Relaxed structures from a DFT study of B on O's site in HfO2 (Pca21)

They can include metastable forms and reference structures, such as a clean host or a free molecule. Learned potentials proposed many of the starting structures, and made any amorphous part.

A periodic cell (BHf64O127, charge +1), relaxed in r2SCAN:
192
Lattice="0 10.0601 10.1175 0 10.0601 -10.1175 -10.4923 10.0601 0" pbc="T T T"
O -3.801 14.87 -8.85
O -6.443 15.279 -8.855
O -1.049 10.505 -8.696
O -1.726 12.764 -8.287
O -7.169 17.955 -8.301
B -0.415 11.813 -8.224
Hf -5.418 13.925 -7.582
Hf -8.037 16.265 -7.584
Hf -0.142 8.876 -7.541
Hf -2.873 11.189 -7.493
O -1.467 10.182 -6.264
O -4.032 14.905 -6.32
O -6.656 15.278 -6.329
O -9.237 19.871 -6.309
O -0.702 7.868 -5.783
O -5.951 12.919 -5.784
O -8.564 17.243 -5.769
O -3.324 17.26 -5.783
O -5.949 17.95 -5.777
O -8.593 22.324 -5.826
O -3.328 12.235 -5.742
O -0.695 13.055 -5.565
Hf -7.696 13.921 -5.059
Hf -10.312 16.258 -5.059
Hf -5.08 16.27 -5.051
Hf -10.35 21.323 -5.141
Hf -2.464 8.862 -5.005
Hf -5.097 11.249 -5.025
Hf -2.465 13.937 -5.013
Hf -7.7 18.934 -5.041
O -1.217 5.231 -3.808
O -3.842 9.878 -3.788
O -6.457 10.239 -3.793
O -1.21 10.271 -3.787
O -9.081 14.896 -3.791
O -3.857 14.91 -3.783
O -6.464 15.282 -3.793
O -1.231 15.312 -3.783
O -9.088 19.946 -3.81
O -3.827 19.944 -3.793
O -6.454 20.303 -3.805
O -9.073 24.974 -3.779
O -7.159 12.907 -3.267
O -9.785 17.268 -3.252
O -4.54 17.275 -3.257
O -9.782 22.302 -3.263
O -7.153 22.972 -3.252
O -1.908 7.89 -3.235
O -4.556 12.232 -3.229
O -1.961 12.956 -3.178
O -7.171 17.948 -3.232
O -1.925 17.947 -3.24
Hf -0.175 3.869 -2.569
Hf -8.014 11.206 -2.573
Hf -2.798 6.208 -2.536
Hf -5.413 8.881 -2.519
Hf -0.162 8.909 -2.535
Hf -2.792 11.237 -2.515
Hf -5.434 13.919 -2.516
Hf -0.175 13.905 -2.539
Hf -8.054 16.268 -2.515
Hf -2.801 16.25 -2.537
Hf -5.424 18.949 -2.527
Hf -8.059 21.294 -2.538
O -1.419 5.231 -1.274
O -4.03 9.865 -1.262
O -1.41 10.248 -1.26
O -6.646 10.257 -1.266
O -9.305 14.898 -1.251
O -4.05 14.907 -1.264
O -6.676 15.273 -1.26
O -1.419 15.288 -1.26
O -9.28 19.932 -1.27
O -4.046 19.933 -1.264
O -6.661 20.31 -1.271
O -9.286 24.955 -1.265
O -0.756 2.855 -0.834
O -8.585 12.239 -0.77
O -3.331 7.199 -0.724
O -5.953 7.88 -0.72
O -0.698 7.882 -0.715
O -3.333 12.231 -0.7
O -5.968 12.921 -0.699
O -0.7 12.922 -0.71
O -8.577 17.253 -0.699
O -3.343 17.261 -0.735
O -5.95 17.94 -0.719
O -0.706 17.951 -0.714
O -8.573 22.293 -0.722
O -3.321 22.299 -0.719
O -5.942 22.976 -0.715
O -8.562 27.304 -0.699
Hf -10.309 11.251 -0.259
Hf -2.436 3.881 -0.041
Hf -5.069 6.203 0
Hf -7.696 8.894 0.001
Hf -2.438 8.882 0.001
Hf -5.073 11.23 0
Hf -7.722 13.913 0.002
Hf -2.45 13.92 -0.001
Hf -5.097 16.244 0.005
Hf -10.33 16.261 0.024
Hf -7.691 18.949 -0.006
Hf -2.494 18.881 -0.036
Hf -10.316 21.297 0.007
Hf -5.062 21.299 0.002
Hf -7.695 23.97 0.004
Hf -10.311 26.318 -0.003
O -9.076 9.968 1.228
O -1.206 5.141 1.272
O -3.822 9.869 1.266
O -6.439 10.231 1.263
O -1.201 10.242 1.268
O -9.081 14.871 1.31
O -3.827 14.915 1.259
O -6.46 15.253 1.268
O -1.208 15.301 1.266
O -9.065 19.93 1.259
O -3.782 19.942 1.264
O -6.428 20.305 1.265
O -9.072 24.97 1.264
O -4.538 7.187 1.804
O -1.907 7.864 1.801
O -4.569 12.231 1.816
O -7.274 12.89 1.815
O -1.923 12.922 1.808
O -9.791 17.245 1.827
O -4.523 17.28 1.786
O -7.159 17.94 1.804
O -1.899 18.03 1.784
O -9.782 22.299 1.809
O -4.49 22.313 1.819
O -7.146 22.971 1.807
O -9.779 27.345 1.809
Hf -2.792 6.197 2.532
Hf -5.407 8.874 2.53
Hf -0.171 8.886 2.534
Hf -2.8 11.236 2.53
Hf -5.43 13.908 2.542
Hf -0.175 13.921 2.529
Hf -8.036 16.272 2.543
Hf -2.787 16.283 2.519
Hf -5.433 18.934 2.534
Hf -8.044 21.295 2.535
Hf -8.029 11.176 2.566
Hf -0.112 3.892 2.673
O -1.395 5.229 3.784
O -4.046 9.873 3.796
O -6.664 10.249 3.783
O -1.429 10.246 3.794
O -9.247 14.939 3.843
O -4.044 14.911 3.769
O -6.66 15.274 3.798
O -1.421 15.281 3.781
O -9.298 19.943 3.777
O -4.082 19.943 3.807
O -6.677 20.305 3.796
O -9.284 24.958 3.79
O -3.338 12.239 4.328
O -5.96 12.912 4.336
O -0.706 12.922 4.332
O -8.583 17.281 4.334
O -3.332 17.268 4.318
O -5.957 17.936 4.324
O -8.577 22.295 4.344
O -0.705 7.899 4.356
Hf -2.454 13.921 5.042
Hf -2.461 8.887 5.067
Hf -5.069 11.233 5.064
Hf -7.692 13.921 5.083
Hf -10.318 16.286 5.091
Hf -5.076 16.258 5.053
Hf -7.7 18.943 5.055
Hf -10.328 21.295 5.055
O -1.208 10.251 6.333
O -3.834 14.904 6.311
O -6.446 15.275 6.324
O -9.08 19.933 6.285
O -1.923 12.919 6.83
O -4.535 12.233 6.87
O -9.78 17.263 6.878
O -4.529 17.271 6.853
O -7.158 17.943 6.866
O -9.789 22.273 6.881
Hf -0.176 8.863 7.569
Hf -2.796 11.249 7.585
Hf -5.418 13.911 7.593
Hf -8.03 16.262 7.607
O -4.019 14.894 8.85
O -9.216 19.848 8.785
O -1.436 10.213 8.873
O -6.65 15.269 8.852

A periodic cell (BHf64O127, charge +3), relaxed in r2SCAN:
192
Lattice="0 10.0601 10.1175 0 10.0601 -10.1175 -10.4923 10.0601 0" pbc="T T T"
O -3.827 14.891 -8.851
O -6.45 15.288 -8.855
O -1.214 10.253 -8.832
O -9.129 20.022 -8.817
O -1.802 12.845 -8.353
O -7.181 17.98 -8.291
Hf -0.19 8.863 -7.564
Hf -2.804 11.214 -7.573
Hf -5.422 13.919 -7.58
Hf -8.035 16.26 -7.58
O -1.411 10.24 -6.311
O -4.045 14.904 -6.319
O -6.667 15.266 -6.338
O -9.278 19.905 -6.298
O -0.71 7.876 -5.776
O -3.328 12.231 -5.787
O -5.952 12.915 -5.757
O -0.723 12.898 -5.772
O -8.569 17.242 -5.752
O -3.327 17.274 -5.783
O -5.953 17.926 -5.78
O -8.584 22.261 -5.75
Hf -5.057 11.232 -5.071
Hf -7.698 13.917 -5.063
Hf -10.327 16.248 -5.065
Hf -5.068 16.267 -5.06
Hf -2.453 8.878 -5.042
Hf -2.47 13.897 -5.019
Hf -7.689 18.901 -5.001
Hf -10.325 21.284 -5.02
O -1.206 5.219 -3.796
O -3.839 9.871 -3.789
O -1.216 10.249 -3.779
O -6.46 10.259 -3.799
O -9.086 14.901 -3.811
O -3.829 14.907 -3.792
O -6.453 15.261 -3.835
O -1.204 15.269 -3.786
O -9.077 19.929 -3.777
O -3.808 19.941 -3.787
O -6.435 20.302 -3.773
O -9.069 24.968 -3.784
O -4.534 12.239 -3.266
O -7.152 22.971 -3.254
O -1.912 7.888 -3.241
O -7.178 12.943 -3.166
O -1.922 12.916 -3.228
O -9.782 17.271 -3.247
O -4.525 17.266 -3.242
O -1.885 17.949 -3.244
O -7.141 17.953 -3.226
O -9.788 22.295 -3.237
Hf -7.982 11.156 -2.647
Hf -5.366 13.94 -2.58
Hf -8.058 16.289 -2.581
Hf -0.17 3.846 -2.55
Hf -2.787 6.206 -2.527
Hf -5.412 8.873 -2.511
Hf -0.172 8.899 -2.524
Hf -2.801 11.228 -2.51
Hf -0.161 13.916 -2.501
Hf -2.773 16.265 -2.532
Hf -5.39 18.957 -2.505
Hf -8.034 21.295 -2.51
O -6.537 15.42 -1.368
O -1.385 5.216 -1.27
O -4.053 9.88 -1.256
O -1.42 10.237 -1.256
O -9.21 14.894 -1.286
O -4.005 14.895 -1.268
O -1.396 15.296 -1.257
O -9.281 19.92 -1.252
O -4.026 19.946 -1.257
O -6.658 20.314 -1.255
O -9.271 24.987 -1.258
O -6.689 10.306 -1.244
O -0.723 2.847 -0.768
O -3.328 7.209 -0.72
O -5.962 7.92 -0.697
O -0.701 7.873 -0.716
O -3.359 12.24 -0.706
O -0.712 12.915 -0.707
O -5.991 12.951 -0.727
O -8.558 17.221 -0.696
O -3.307 17.27 -0.726
O -5.923 17.986 -0.675
O -0.684 17.986 -0.703
O -8.578 22.297 -0.713
O -3.327 22.301 -0.717
O -5.948 22.986 -0.718
O -8.589 27.391 -0.739
Hf -7.524 14.131 -0.179
Hf -2.449 3.864 -0.009
Hf -5.073 6.205 -0.006
Hf -7.701 8.915 0.037
Hf -2.459 8.893 0.015
Hf -10.435 11.206 -0.011
Hf -5.075 11.239 0.012
O -8.738 12.451 -0.036
Hf -2.445 13.923 0.006
Hf -10.35 16.278 -0.037
Hf -5.01 16.309 -0.006
Hf -7.689 18.943 0.007
Hf -2.457 18.949 0.012
Hf -10.317 21.29 0.016
Hf -5.076 21.303 0.012
Hf -7.692 23.978 0.011
Hf -10.315 26.334 0.01
O -6.492 15.25 1.219
O -1.229 5.232 1.269
O -3.838 9.895 1.264
O -1.203 10.236 1.273
O -6.458 10.265 1.305
O -9.129 14.538 1.286
O -3.839 14.909 1.27
O -1.206 15.281 1.267
O -9.082 19.897 1.275
O -3.832 19.929 1.269
O -6.458 20.302 1.271
O -9.074 24.974 1.262
B -8.871 12.996 1.361
O -4.54 7.204 1.803
O -1.909 7.884 1.807
O -4.622 12.252 1.819
O -1.936 12.915 1.817
O -9.782 17.135 1.797
O -4.538 17.257 1.814
O -7.172 17.932 1.841
O -1.92 17.948 1.811
O -9.782 22.281 1.822
O -4.511 22.301 1.818
O -7.157 22.973 1.817
O -9.776 27.338 1.813
O -7.444 12.92 1.862
Hf -2.816 6.216 2.532
Hf -5.399 8.869 2.548
Hf -0.167 8.86 2.526
Hf -2.796 11.236 2.545
Hf -0.172 13.909 2.527
Hf -2.786 16.263 2.54
Hf -5.415 18.946 2.53
Hf -8.041 21.286 2.538
Hf -0.289 3.921 2.623
Hf -5.398 13.945 2.575
Hf -8.043 16.28 2.587
Hf -7.992 11.077 2.67
O -1.449 5.211 3.816
O -4.033 9.875 3.801
O -1.405 10.236 3.786
O -9.303 14.915 3.808
O -4.053 14.896 3.789
O -6.664 15.26 3.782
O -1.417 15.265 3.793
O -9.286 19.921 3.791
O -4.03 19.923 3.792
O -6.65 20.301 3.794
O -9.285 24.952 3.784
O -6.632 10.197 3.851
O -0.696 7.871 4.328
O -3.331 12.239 4.333
O -5.976 12.884 4.3
O -0.693 12.91 4.345
O -8.564 17.258 4.327
O -5.947 17.937 4.338
O -3.324 17.251 4.351
O -8.559 22.265 4.377
Hf -7.68 18.933 5.037
Hf -2.438 8.885 5.067
Hf -5.055 11.233 5.086
Hf -7.704 13.901 5.079
Hf -2.441 13.91 5.066
Hf -10.323 16.269 5.097
Hf -5.068 16.269 5.079
Hf -10.319 21.287 5.059
O -1.183 10.245 6.332
O -3.822 14.909 6.318
O -6.452 15.272 6.316
O -9.064 19.901 6.304
O -1.89 12.911 6.848
O -4.521 12.246 6.865
O -9.774 17.274 6.867
O -4.538 17.264 6.882
O -7.151 17.957 6.864
O -9.736 22.276 6.932
Hf -0.16 8.887 7.603
Hf -2.791 11.249 7.594
Hf -5.414 13.921 7.596
Hf -8.031 16.273 7.599
O -9.269 20.106 8.846
O -1.419 10.252 8.863
O -4.02 14.904 8.851
O -6.649 15.295 8.853

A periodic cell (BHf64O127, charge -2, atomic moments summing to 0.7 μB), relaxed in r2SCAN:
192
Lattice="0 10.0601 10.1175 0 10.0601 -10.1175 -10.4923 10.0601 0" pbc="T T T"
O -1.282 10.258 -8.916
O -3.869 14.913 -8.867
O -6.459 15.274 -8.861
O -9.042 19.773 -8.925
O -2.061 13.04 -8.258
O -7.125 17.916 -8.32
Hf -0.12 8.993 -7.613
Hf -2.773 11.263 -7.608
Hf -5.422 13.919 -7.592
Hf -8.046 16.274 -7.577
O -1.417 10.226 -6.349
O -4.048 14.908 -6.329
O -6.657 15.258 -6.329
O -9.151 19.738 -6.288
O -0.69 7.888 -5.777
O -3.298 12.231 -5.76
O -5.945 12.913 -5.776
O -3.334 17.273 -5.778
O -5.942 17.921 -5.79
O -8.524 17.187 -5.721
O -0.688 13.08 -5.552
O -8.425 22.202 -5.625
Hf -10.274 21.361 -5.24
Hf -2.425 8.893 -5.069
Hf -5.057 11.238 -5.067
Hf -7.696 13.919 -5.054
Hf -10.309 16.28 -5.06
Hf -5.072 16.259 -5.05
Hf -2.465 13.938 -5.022
Hf -7.674 18.93 -5.045
O -1.201 5.217 -3.802
O -3.827 9.873 -3.809
O -6.445 10.246 -3.815
O -1.203 10.287 -3.845
O -9.074 14.891 -3.783
O -3.844 14.919 -3.776
O -6.456 15.275 -3.789
O -1.215 15.315 -3.764
O -9.082 19.93 -3.8
O -3.823 19.937 -3.801
O -6.447 20.307 -3.789
O -9.068 24.975 -3.785
O -1.906 7.903 -3.254
O -1.922 17.952 -3.251
O -4.545 12.232 -3.249
O -7.163 12.912 -3.247
O -1.965 12.969 -3.166
O -9.787 17.264 -3.238
O -4.541 17.273 -3.245
O -7.159 17.938 -3.212
O -9.784 22.305 -3.235
O -7.15 23 -3.208
Hf -0.16 8.931 -2.576
Hf -8.065 21.301 -2.558
Hf -0.175 3.852 -2.526
Hf -2.78 6.214 -2.534
Hf -5.399 8.89 -2.549
Hf -8.04 11.218 -2.542
Hf -2.779 11.236 -2.545
Hf -5.43 13.91 -2.512
Hf -0.175 13.906 -2.534
Hf -8.049 16.256 -2.515
Hf -2.794 16.272 -2.513
Hf -5.422 18.948 -2.517
O -1.408 5.222 -1.281
O -4.02 9.866 -1.28
O -6.631 10.26 -1.293
O -1.402 10.255 -1.289
O -9.295 14.896 -1.253
O -4.048 14.897 -1.259
O -6.675 15.265 -1.252
O -9.282 19.933 -1.275
O -4.049 19.939 -1.27
O -6.669 20.311 -1.269
O -9.292 24.962 -1.261
O -1.424 15.285 -1.246
O -5.922 7.872 -0.761
O -0.726 2.85 -0.729
O -3.312 7.202 -0.724
O -0.694 7.898 -0.724
O -8.57 12.228 -0.728
O -3.321 12.226 -0.712
O -5.951 12.913 -0.704
O -0.696 12.923 -0.702
O -8.57 17.258 -0.709
O -3.336 17.256 -0.713
O -5.946 17.948 -0.704
O -0.698 17.942 -0.728
O -8.568 22.29 -0.713
O -3.333 22.293 -0.713
O -5.941 22.99 -0.703
O -8.561 27.302 -0.714
Hf -2.452 3.867 0.009
Hf -5.074 6.198 -0.001
Hf -7.661 8.873 -0.033
Hf -2.432 8.885 -0.011
Hf -5.06 11.226 -0.004
Hf -10.288 11.252 0.011
Hf -7.711 13.896 0.044
Hf -2.447 13.916 0.001
Hf -10.328 16.271 0.003
Hf -5.076 16.255 0.012
Hf -7.695 18.947 -0.005
Hf -2.453 18.95 -0.002
Hf -10.309 21.298 -0.007
Hf -5.082 21.294 0.003
Hf -7.701 23.98 -0.001
Hf -10.315 26.335 0.026
O -1.255 5.276 1.24
O -6.423 10.207 1.234
O -1.196 10.252 1.248
O -3.811 9.877 1.251
O -9.087 14.911 1.28
O -3.822 14.908 1.263
O -6.453 15.268 1.275
O -1.202 15.272 1.268
O -9.074 19.931 1.254
O -3.849 19.93 1.255
O -6.463 20.304 1.258
O -9.075 24.956 1.269
O -4.524 7.211 1.79
O -1.918 7.906 1.819
O -4.539 12.226 1.814
O -7.173 12.903 1.832
O -1.915 12.916 1.812
O -9.786 17.266 1.817
O -4.536 17.263 1.813
O -7.161 17.944 1.812
O -1.896 17.954 1.794
O -9.786 22.287 1.814
O -4.571 22.273 1.822
O -7.17 22.977 1.809
O -9.786 27.313 1.846
B -10.097 11.913 2.235
Hf -2.803 6.207 2.52
Hf -5.404 8.885 2.529
Hf -0.17 8.888 2.527
Hf -8.058 11.167 2.544
Hf -2.786 11.231 2.525
Hf -5.418 13.903 2.541
Hf -0.166 13.918 2.531
Hf -8.041 16.261 2.542
Hf -2.773 16.283 2.525
Hf -5.409 18.955 2.522
Hf -8.038 21.293 2.524
Hf -0.207 3.916 2.593
O -1.45 5.28 3.829
O -4.005 9.865 3.785
O -6.585 10.22 3.808
O -1.4 10.253 3.78
O -9.257 14.907 3.825
O -4.027 14.903 3.788
O -6.648 15.282 3.795
O -1.412 15.275 3.787
O -9.276 19.936 3.776
O -4.029 19.946 3.777
O -6.654 20.306 3.78
O -9.288 24.94 3.799
O -0.69 7.902 4.349
O -3.314 12.229 4.334
O -0.701 12.915 4.337
O -8.571 17.271 4.339
O -3.318 17.267 4.33
O -5.938 17.949 4.336
O -8.564 22.29 4.336
O -5.907 12.938 4.362
Hf -2.442 8.885 5.056
Hf -5.064 11.221 5.053
Hf -7.676 13.911 5.085
Hf -2.445 13.919 5.053
Hf -10.32 16.266 5.078
Hf -5.059 16.261 5.052
Hf -7.685 18.947 5.051
Hf -10.312 21.293 5.051
O -1.198 10.253 6.305
O -3.817 14.906 6.317
O -6.436 15.282 6.323
O -9.068 19.938 6.291
O -4.538 12.233 6.873
O -1.917 12.915 6.86
O -9.778 17.274 6.871
O -4.524 17.266 6.854
O -7.158 17.95 6.862
O -9.783 22.29 6.861
Hf -0.172 8.897 7.591
Hf -2.792 11.234 7.593
Hf -5.409 13.914 7.595
Hf -8.04 16.266 7.597
O -1.433 10.213 8.816
O -4.032 14.913 8.844
O -6.66 15.276 8.849
O -9.244 19.908 8.806

A periodic cell (BHf64O127, atomic moments summing to 0.8 μB), relaxed in r2SCAN:
192
Lattice="0 10.0601 10.1175 0 10.0601 -10.1175 -10.4923 10.0601 0" pbc="T T T"
O -3.854 14.921 -8.866
O -6.458 15.281 -8.855
O -9.048 19.887 -8.894
O -0.927 10.674 -8.619
O -7.143 17.934 -8.309
O -2.024 13.05 -8.237
B -10.406 21.696 -7.989
Hf -5.422 13.93 -7.585
Hf -8.036 16.267 -7.575
Hf -0.101 8.919 -7.534
Hf -2.795 11.307 -7.519
O -1.449 10.192 -6.281
O -4.035 14.908 -6.324
O -6.651 15.268 -6.325
O -9.163 19.758 -6.253
O -0.691 7.867 -5.779
O -5.951 12.916 -5.779
O -3.318 17.262 -5.77
O -5.936 17.936 -5.779
O -3.323 12.242 -5.726
O -8.53 17.198 -5.73
O -8.52 22.263 -5.746
O -0.706 13.022 -5.621
Hf -10.303 21.307 -5.18
Hf -7.693 13.92 -5.056
Hf -10.301 16.261 -5.054
Hf -2.449 8.879 -5.028
Hf -5.081 11.243 -5.044
Hf -2.453 13.942 -5.024
Hf -5.072 16.262 -5.049
Hf -7.67 18.922 -5.029
O -1.206 5.223 -3.803
O -3.831 9.876 -3.793
O -6.45 10.238 -3.802
O -1.198 10.273 -3.803
O -9.078 14.887 -3.785
O -3.847 14.904 -3.784
O -6.456 15.276 -3.788
O -1.215 15.303 -3.785
O -9.075 19.937 -3.785
O -3.816 19.94 -3.785
O -6.44 20.299 -3.79
O -9.066 24.974 -3.788
O -7.154 12.909 -3.259
O -4.532 17.268 -3.251
O -9.777 22.307 -3.263
O -1.901 7.894 -3.24
O -4.55 12.226 -3.227
O -1.95 12.957 -3.184
O -9.779 17.264 -3.239
O -7.153 17.939 -3.21
O -1.92 17.948 -3.228
O -7.146 22.977 -3.237
Hf -8.009 11.207 -2.573
Hf -0.173 3.868 -2.545
Hf -2.785 6.21 -2.529
Hf -5.4 8.885 -2.53
Hf -0.153 8.918 -2.543
Hf -2.78 11.239 -2.525
Hf -5.426 13.909 -2.513
Hf -0.167 13.899 -2.532
Hf -2.79 16.243 -2.54
Hf -8.047 16.259 -2.514
Hf -5.416 18.946 -2.515
Hf -8.056 21.293 -2.535
O -1.407 5.23 -1.274
O -4.021 9.867 -1.265
O -6.638 10.259 -1.277
O -1.403 10.255 -1.263
O -9.29 14.899 -1.256
O -4.043 14.902 -1.263
O -6.666 15.271 -1.253
O -1.416 15.287 -1.255
O -9.277 19.932 -1.257
O -4.04 19.928 -1.257
O -6.657 20.309 -1.259
O -9.282 24.96 -1.266
O -1.426 20.285 -1.188
O -0.727 2.868 -0.758
O -8.553 12.242 -0.76
O -3.319 7.205 -0.722
O -5.935 7.88 -0.74
O -0.693 7.895 -0.712
O -3.322 12.234 -0.704
O -5.952 12.922 -0.691
O -0.692 12.924 -0.702
O -3.338 17.248 -0.743
O -8.561 17.255 -0.699
O -5.935 17.939 -0.708
O -0.698 17.945 -0.714
O -8.571 22.296 -0.719
O -3.321 22.312 -0.716
O -5.937 22.981 -0.705
O -8.562 27.312 -0.711
Hf -10.267 11.266 -0.19
Hf -2.455 3.887 0.007
Hf -5.071 6.203 0.004
Hf -7.666 8.879 -0.009
Hf -2.433 8.886 0.003
Hf -5.061 11.229 0.001
Hf -7.71 13.91 0.021
Hf -2.445 13.921 0.003
Hf -5.09 16.239 0.008
Hf -10.322 16.269 0.008
Hf -7.677 18.942 0.009
Hf -2.496 18.867 -0.035
Hf -10.306 21.296 0.012
Hf -5.05 21.306 0.018
Hf -7.694 23.974 0.005
Hf -10.303 26.322 0.01
O -1.221 5.247 1.257
O -3.81 9.884 1.267
O -6.43 10.225 1.253
O -1.189 10.25 1.274
O -9.099 14.868 1.288
O -3.818 14.928 1.263
O -6.453 15.255 1.275
O -1.205 15.306 1.272
O -9.047 19.937 1.267
O -3.693 20.007 1.256
O -6.4 20.286 1.27
O -9.076 24.964 1.265
O -4.528 7.214 1.802
O -1.913 7.896 1.823
O -4.552 12.235 1.818
O -7.246 12.892 1.838
O -1.919 12.926 1.813
O -9.779 17.26 1.819
O -4.489 17.311 1.766
O -7.144 17.928 1.819
O -1.868 18.056 1.781
O -9.783 22.295 1.822
O -4.552 22.296 1.836
O -7.163 22.976 1.811
O -9.776 27.326 1.837
Hf -2.798 6.208 2.527
Hf -5.404 8.89 2.535
Hf -0.165 8.885 2.54
Hf -2.785 11.237 2.539
Hf -0.17 13.92 2.534
Hf -8.048 16.253 2.539
Hf -2.767 16.3 2.521
Hf -8.036 21.298 2.543
Hf -0.211 3.867 2.588
Hf -8.053 11.169 2.568
Hf -5.422 13.904 2.553
Hf -5.403 18.945 2.553
O -1.41 5.243 3.794
O -4.021 9.869 3.8
O -6.625 10.24 3.799
O -1.412 10.251 3.81
O -9.273 14.894 3.813
O -4.031 14.921 3.77
O -6.66 15.274 3.8
O -1.415 15.28 3.786
O -9.287 19.937 3.786
O -4.058 19.963 3.794
O -6.67 20.302 3.796
O -9.281 24.942 3.795
O -3.327 12.24 4.335
O -0.699 12.918 4.342
O -8.574 17.259 4.334
O -3.326 17.278 4.309
O -5.942 17.94 4.33
O -0.694 7.895 4.359
O -5.931 12.925 4.354
O -8.571 22.286 4.357
Hf -2.448 8.883 5.074
Hf -5.061 11.226 5.067
Hf -7.691 13.911 5.079
Hf -2.443 13.92 5.052
Hf -10.313 16.258 5.067
Hf -5.067 16.256 5.056
Hf -7.696 18.935 5.051
Hf -10.321 21.292 5.068
O -3.823 14.904 6.312
O -6.44 15.275 6.324
O -9.069 19.929 6.288
O -1.197 10.247 6.359
O -4.52 17.271 6.848
O -4.525 12.229 6.881
O -1.912 12.914 6.855
O -9.775 17.264 6.869
O -7.152 17.944 6.863
O -9.786 22.274 6.894
Hf -0.163 8.858 7.585
Hf -2.789 11.244 7.607
Hf -5.411 13.911 7.596
Hf -8.029 16.261 7.598
O -4.029 14.911 8.846
O -9.228 19.891 8.79
O -6.654 15.272 8.851
